NbTa3C2 (C2/m)

This crystal was built from TiTa3C2 (C2/m; itself made from Ta2C by substitution) by replacing Ti by Nb.

Method
r2SCAN: meta-GGA DFT (VASP), gave the structure
PBEsol: plane-wave DFT (VASP), relaxed for itself
PET-MAD-S 1.6: machine-learned potential, relaxed for itself

Computing times, on virtual CPUs of a shared Intel Xeon server
Method | k-points | One run
r2SCAN (VASP) | 6×6×6 | 3.7 min on 6 CPUs
PBEsol (VASP) | 6×6×6 | 2.9 min on 4 CPUs
SCAN (VASP) | 6×6×6 | 7.9 min on 4 CPUs
PET-MAD-S 1.6 | n/a | under 1 s on 1 CPU
One run is the wall time to compute the 12-atom cell from scratch, at fixed geometry with those k-points, plus any analysis of its bands, orbitals and charges, which differs between methods.

The formation energy's elemental references include diamond-cubic C. The density of states is a broadened average over interpolated bands, and can be 20% or more from the value at the Fermi level itself.

Structure
The crystal is monoclinic (C2/m). Its primitive cell in fractional coordinates:
a, b, c = 5.853, 5.853, 7.326 Å; α, β, γ = 124.87°, 124.87°, 64.41°
C 0.5 0 0
C 0 0 0.5
C 0 0.5 0
C 0.5 0.5 0.5
Nb 0.2066 0.2066 0.1666
Nb 0.7934 0.7934 0.8334
Ta 0.7921 0.2931 0.3331
Ta 0.7067 0.7067 0.1664
Ta 0.2933 0.2933 0.8336
Ta 0.2079 0.7069 0.6669
Ta 0.2931 0.7921 0.3331
Ta 0.7069 0.2079 0.6669

Properties
Property | Method and value
Formation energy (eV/atom) | r2SCAN gives −0.699, PBEsol gives −0.633, PET-MAD-S 1.6 gives −0.698
Volume per atom (Å³) | r2SCAN gives 13.91, PBEsol gives 13.67, PET-MAD-S 1.6 gives 13.89
Bulk modulus (GPa) | PET-MAD-S 1.6 gives 241
Density of states within 0.4 eV of E_F (states/eV per atom) | r2SCAN gives 0.28, PBEsol gives 0.33

It has no band gap in r2SCAN, and the states at the Fermi level are mainly Ta d and Nb d.

Stability
At 0 K, PET-MAD-S 1.6 finds no imaginary vibration in a supercell of 48 atoms.